Relaxed structures: FeTi2O5

In FeTi2O5, one O atom in 20 (next to 2 Fe and 2 Ti) was replaced by N, F or S. All runs used one cell of 32 atoms, in which the atoms and the lattice relaxed.

FeTi2O5 (P-1), spin-polarized, relaxed in r2SCAN:
{"group": "P-1", "cell": {"a": 5.101, "b": 5.639, "c": 7.087, "alpha": 108.89, "beta": 90.0, "gamma": 116.88}, "sites": [["Fe", "1a", 0, 0, 0], ["Fe", "1b", 0, 0, 0.5], ["O", "2i", 0.0174, 0.387, 0.1624], ["O", "2i", 0.2066, 0.0001, 0.2499], ["O", "2i", 0.2723, 0.8295, 0.5578], ["O", "2i", 0.3697, 0.3869, 0.6626], ["O", "2i", 0.4424, 0.1704, 0.9422], ["Ti", "2i", 0.3448, 0.7356, 0.2838], ["Ti", "2i", 0.3903, 0.7352, 0.7839]]}

FeTi2O5 (P-1), spin-polarized, relaxed in r2SCAN+rVV10:
{"group": "P-1", "cell": {"a": 5.085, "b": 5.623, "c": 7.069, "alpha": 108.89, "beta": 90.01, "gamma": 116.84}, "sites": [["Fe", "1a", 0, 0, 0], ["Fe", "1b", 0, 0, 0.5], ["O", "2i", 0.0172, 0.3862, 0.161], ["O", "2i", 0.2061, 0.0001, 0.2497], ["O", "2i", 0.2714, 0.8288, 0.558], ["O", "2i", 0.3689, 0.3859, 0.6612], ["O", "2i", 0.4417, 0.1709, 0.942], ["Ti", "2i", 0.3446, 0.7356, 0.2833], ["Ti", "2i", 0.3898, 0.7347, 0.7835]]}

N substituting for O (next to 2 Fe and 2 Ti) in FeTi2O5 (P-1), 1 in 20, spin-polarized, relaxed in r2SCAN:
32
Lattice="5.0402 -2.5441 -0.0106 2.5197 2.5443 6.5752 -2.5223 -5.0917 6.5876" pbc="T T T"
Fe 5.03 -2.507 0.063
O 1.549 -0.912 1.042
N 4.416 -1.53 1.641
O -0.255 -1.801 2.926
Fe 3.797 -2.509 3.215
O 2.768 -0.736 3.678
O 0.28 -4.206 4.339
O 5.315 -1.653 4.368
Ti -0.468 -2.458 4.737
Ti 4.561 0.116 4.733
O 3.165 -3.588 4.907
Ti 1.738 -4.983 5.127
Ti 1.724 0.097 5.134
O 0.978 -1.663 5.521
O 3.53 -5.824 6.179
O 3.514 -0.738 6.208
Fe 2.531 -2.553 6.574
O 1.518 -4.341 6.929
O 1.516 0.738 6.954
O 4.055 -3.411 7.627
Ti 3.296 -5.248 8.036
Ti 3.306 -0.084 8.022
O 1.881 -1.493 8.218
Ti 0.51 -5.235 8.42
Ti 5.49 -2.649 8.404
O -0.266 -3.425 8.822
O 4.738 -0.898 8.813
O 2.256 -4.345 9.508
Fe 1.237 -2.553 9.862
O 5.302 -3.282 10.228
O 0.612 -3.591 11.539
O 3.5 -4.194 12.075

N substituting for O (next to 2 Fe and 2 Ti) in FeTi2O5 (P-1), 1 in 20, spin-polarized, relaxed in PBEsol (doubtful: it relaxed to a cell whose proportions differ from the given one's by over 8%):
32
Lattice="5.0454 -2.5026 -0.015 2.517 2.5037 6.5334 -2.5311 -5.0093 6.5497" pbc="T T T"
Fe 5.03 -2.452 0.094
O 1.553 -0.883 1.024
N 4.419 -1.58 1.625
O -0.271 -1.763 2.898
Fe 3.804 -2.452 3.156
O 2.771 -0.73 3.651
O 0.27 -4.147 4.304
O 5.309 -1.633 4.321
Ti -0.479 -2.409 4.71
Ti 4.559 0.12 4.711
O 3.168 -3.498 4.869
Ti 1.744 -4.898 5.088
Ti 1.725 0.106 5.096
O 0.983 -1.644 5.496
O 3.524 -5.738 6.139
O 3.508 -0.736 6.161
Fe 2.528 -2.513 6.529
O 1.528 -4.276 6.903
O 1.52 0.736 6.917
O 4.05 -3.353 7.564
Ti 3.287 -5.148 7.973
Ti 3.295 -0.085 7.971
O 1.877 -1.511 8.168
Ti 5.499 -2.601 8.348
Ti 0.496 -5.138 8.379
O -0.278 -3.361 8.779
O 4.738 -0.876 8.766
O 2.24 -4.278 9.437
Fe 1.23 -2.514 9.806
O 5.305 -3.241 10.167
O 0.598 -3.497 11.474
O 3.501 -4.136 12.016

N substituting for O (next to 2 Fe and 2 Ti) in FeTi2O5 (P-1), 1 in 20, spin-polarized, relaxed in r2SCAN+rVV10:
32
Lattice="5.0294 -2.5358 -0.0089 2.5164 2.5358 6.5591 -2.5147 -5.0751 6.57" pbc="T T T"
Fe 5.02 -2.499 0.064
O 1.548 -0.909 1.03
N 4.406 -1.53 1.638
O -0.251 -1.793 2.918
Fe 3.789 -2.501 3.209
O 2.76 -0.735 3.67
O 0.281 -4.193 4.321
O 5.303 -1.648 4.352
Ti -0.465 -2.45 4.727
Ti 4.553 0.115 4.724
O 3.16 -3.571 4.896
Ti 1.736 -4.968 5.112
Ti 1.721 0.096 5.119
O 0.977 -1.657 5.515
O 3.527 -5.808 6.164
O 3.511 -0.738 6.192
Fe 2.528 -2.545 6.557
O 1.513 -4.323 6.913
O 1.512 0.739 6.938
O 4.049 -3.402 7.602
Ti 3.292 -5.229 8.019
Ti 3.303 -0.084 8.005
O 1.88 -1.494 8.197
Ti 0.51 -5.217 8.396
Ti 5.482 -2.64 8.382
O -0.263 -3.415 8.806
O 4.729 -0.897 8.801
O 2.258 -4.327 9.483
Fe 1.239 -2.545 9.838
O 5.292 -3.275 10.205
O 0.614 -3.573 11.51
O 3.497 -4.182 12.052

F substituting for O (next to 2 Fe and 2 Ti) in FeTi2O5 (P-1), 1 in 20, spin-polarized, relaxed in r2SCAN:
32
Lattice="5.0733 -2.598 -0.021 2.488 2.5299 6.5912 -2.5116 -5.1182 6.633" pbc="T T T"
O 1.568 -0.874 1.041
F 4.396 -1.646 1.629
O -0.215 -1.82 2.897
Fe 3.745 -2.759 3.406
O 2.779 -0.804 3.634
O 5.333 -1.763 4.347
O 0.329 -4.254 4.438
Ti 4.568 -0.044 4.698
Ti -0.507 -2.483 4.764
O 3.115 -3.657 5.057
Ti 1.727 -5.099 5.178
Ti 1.729 0.043 5.153
O 0.956 -1.669 5.521
O 3.51 -0.749 6.187
O 3.521 -5.924 6.267
Fe 2.496 -2.576 6.641
O 1.533 -4.49 7.047
O 1.53 0.723 6.962
O 4.141 -3.455 7.691
Ti 3.334 -5.046 7.97
Ti 3.303 -0.081 8.021
O 1.907 -1.558 8.259
Ti 5.612 -2.551 8.521
Ti 0.403 -5.072 8.552
O -0.381 -3.443 8.849
O 4.734 -0.867 8.804
O 2.246 -4.486 9.501
Fe 1.28 -2.582 9.873
O 5.331 -3.315 10.291
O 0.68 -3.673 11.479
O 3.505 -4.346 12.111
Fe 0.037 -2.66 13.083

F substituting for O (next to 2 Fe and 2 Ti) in FeTi2O5 (P-1), 1 in 20, spin-polarized, relaxed in PBEsol (doubtful: it relaxed to a cell whose proportions differ from the given one's by over 8%):
32
Lattice="5.055 -2.5366 -0.034 2.4872 2.5194 6.5565 -2.5437 -5.0441 6.5903" pbc="T T T"
O 1.571 -0.838 1.04
F 4.404 -1.599 1.607
O -0.235 -1.797 2.891
Fe 3.74 -2.675 3.409
O 2.788 -0.784 3.626
O 5.322 -1.731 4.303
O 0.266 -4.192 4.382
Ti -0.545 -2.434 4.732
Ti 4.554 -0.028 4.669
O 3.076 -3.553 5.022
Ti 1.681 -5.027 5.122
Ti 1.742 0.021 5.127
O 0.935 -1.671 5.504
O 3.466 -5.825 6.199
O 3.497 -0.725 6.158
Fe 2.471 -2.523 6.613
O 1.535 0.743 6.934
O 1.479 -4.377 6.978
O 4.107 -3.33 7.609
Ti 3.263 -4.928 7.895
Ti 3.301 -0.019 7.984
O 1.872 -1.543 8.21
Ti 5.577 -2.501 8.423
Ti 0.388 -4.953 8.496
O -0.409 -3.332 8.799
O 4.742 -0.817 8.775
O 2.203 -4.369 9.431
Fe 1.232 -2.523 9.808
O 5.28 -3.222 10.21
O 0.638 -3.556 11.409
O 3.458 -4.251 12.041
Fe 0.021 -2.615 12.987

F substituting for O (next to 2 Fe and 2 Ti) in FeTi2O5 (P-1), 1 in 20, spin-polarized, relaxed in r2SCAN+rVV10:
32
Lattice="5.0588 -2.5899 -0.0203 2.4809 2.5204 6.576 -2.5034 -5.1021 6.6186" pbc="T T T"
O 1.564 -0.87 1.032
F 4.386 -1.637 1.625
O -0.205 -1.814 2.893
Fe 3.737 -2.748 3.398
O 2.77 -0.807 3.627
O 5.318 -1.763 4.327
O 0.325 -4.242 4.419
Ti 4.555 -0.046 4.688
Ti -0.505 -2.473 4.753
O 3.107 -3.645 5.047
Ti 1.725 0.043 5.141
Ti 1.72 -5.083 5.166
O 0.953 -1.668 5.519
O 3.503 -0.753 6.173
O 3.516 -5.911 6.253
Fe 2.49 -2.571 6.626
O 1.522 0.724 6.947
O 1.526 -4.47 7.03
O 4.128 -3.439 7.665
Ti 3.326 -5.031 7.953
Ti 3.296 -0.084 8.004
O 1.899 -1.557 8.239
Ti 0.404 -5.057 8.533
Ti 5.597 -2.548 8.502
O -0.382 -3.429 8.839
O 4.725 -0.859 8.794
O 2.243 -4.467 9.481
Fe 1.274 -2.576 9.85
O 5.311 -3.311 10.267
O 0.68 -3.661 11.454
O 3.497 -4.336 12.094
Fe 0.036 -2.653 13.056

S substituting for O (next to 2 Fe and 2 Ti) in FeTi2O5 (P-1), 1 in 20, spin-polarized, relaxed in r2SCAN:
32
Lattice="5.0441 -2.6141 -0.0368 2.4945 2.6281 6.6326 -2.5617 -5.238 6.6614" pbc="T T T"
O 1.62 -0.964 1.06
S 4.428 -1.827 1.651
O -0.276 -1.95 2.955
Fe 3.541 -2.622 3.543
O 2.715 -0.677 3.686
O 0.287 -4.319 4.456
O 5.294 -1.685 4.489
Ti 4.547 0.057 4.717
Ti -0.481 -2.592 4.754
O 3.092 -3.712 5.044
Ti 1.714 -5.212 5.202
Ti 1.682 0.043 5.216
O 0.929 -1.693 5.519
O 3.511 -5.931 6.227
O 3.479 -0.702 6.232
Fe 2.456 -2.597 6.673
O 1.482 -4.512 7.022
O 1.51 0.693 7.028
O 4.08 -3.444 7.701
Ti 3.302 -5.134 8.039
Ti 3.272 -0.03 8.05
O 1.855 -1.551 8.29
Ti 0.35 -5.184 8.531
Ti 5.513 -2.606 8.512
O -0.33 -3.423 8.847
O 4.62 -0.962 8.878
O 2.196 -4.493 9.542
Fe 1.253 -2.584 9.919
O 5.28 -3.323 10.329
O 0.596 -3.708 11.546
O 3.432 -4.311 12.066
Fe 0.126 -2.627 13.055

S substituting for O (next to 2 Fe and 2 Ti) in FeTi2O5 (P-1), 1 in 20, spin-polarized, relaxed in PBEsol (doubtful: it relaxed to a cell whose proportions differ from the given one's by over 8%):
32
Lattice="5.0543 -2.5666 -0.041 2.4922 2.5775 6.5816 -2.5718 -5.1413 6.6165" pbc="T T T"
O 1.63 -0.917 1.037
S 4.428 -1.793 1.627
O -0.287 -1.885 2.937
Fe 3.614 -2.643 3.449
O 2.735 -0.698 3.662
O 0.275 -4.27 4.408
O 5.284 -1.704 4.423
Ti -0.499 -2.564 4.747
Ti 4.54 0.026 4.692
O 3.088 -3.606 5.007
Ti 1.718 -5.138 5.148
Ti 1.696 0.02 5.158
O 0.932 -1.691 5.503
O 3.494 -5.853 6.177
O 3.475 -0.703 6.186
Fe 2.466 -2.551 6.62
O 1.478 -4.402 6.964
O 1.528 0.708 6.974
O 4.086 -3.335 7.613
Ti 3.272 -4.987 7.953
Ti 3.264 0.005 8.001
O 1.852 -1.572 8.23
Ti 5.535 -2.534 8.445
Ti 0.36 -5.033 8.491
O -0.366 -3.325 8.803
O 4.63 -0.913 8.839
O 2.172 -4.389 9.471
Fe 1.234 -2.54 9.845
O 5.288 -3.28 10.245
O 0.595 -3.6 11.459
O 3.445 -4.281 11.993
Fe 0.068 -2.638 13.022

S substituting for O (next to 2 Fe and 2 Ti) in FeTi2O5 (P-1), 1 in 20, spin-polarized, relaxed in r2SCAN+rVV10:
32
Lattice="5.0293 -2.6044 -0.0374 2.4876 2.6208 6.6177 -2.556 -5.2205 6.6458" pbc="T T T"
O 1.617 -0.958 1.045
S 4.417 -1.819 1.648
O -0.274 -1.935 2.95
Fe 3.53 -2.616 3.533
O 2.703 -0.678 3.675
O 0.283 -4.309 4.438
O 5.273 -1.686 4.468
Ti -0.481 -2.582 4.748
Ti 4.531 0.054 4.708
O 3.082 -3.7 5.034
Ti 1.707 -5.199 5.187
Ti 1.677 0.045 5.202
O 0.927 -1.69 5.515
O 3.503 -5.914 6.214
O 3.472 -0.705 6.218
Fe 2.449 -2.588 6.657
O 1.471 -4.489 7.004
O 1.505 0.702 7.01
O 4.071 -3.424 7.671
Ti 3.29 -5.11 8.024
Ti 3.264 -0.026 8.035
O 1.85 -1.543 8.27
Ti 0.347 -5.162 8.507
Ti 5.499 -2.596 8.49
O -0.33 -3.404 8.837
O 4.606 -0.955 8.869
O 2.191 -4.47 9.52
Fe 1.25 -2.574 9.898
O 5.26 -3.316 10.304
O 0.59 -3.695 11.517
O 3.422 -4.303 12.047
Fe 0.122 -2.619 13.025
